Relaxed structures: WMo3Te8

In WMo3Te8, every Te atom was replaced by S or Se. Each began in the structure of WMo3Te8, and the atoms and the lattice relaxed within its symmetry.

WMo3Te8 (P-6m2), relaxed in rVV10 (VASP):
{"group": "P-6m2", "cell": {"a": 3.604, "c": 28.518}, "sites": [["Mo", "1b", 0, 0, 0.5], ["Mo", "2h", "1/3", "2/3", 0.2501], ["Te", "2g", 0, 0, 0.1861], ["Te", "2g", 0, 0, 0.3143], ["Te", "2h", "1/3", "2/3", 0.0643], ["Te", "2h", "1/3", "2/3", 0.4359], ["W", "1a", 0, 0, 0]]}
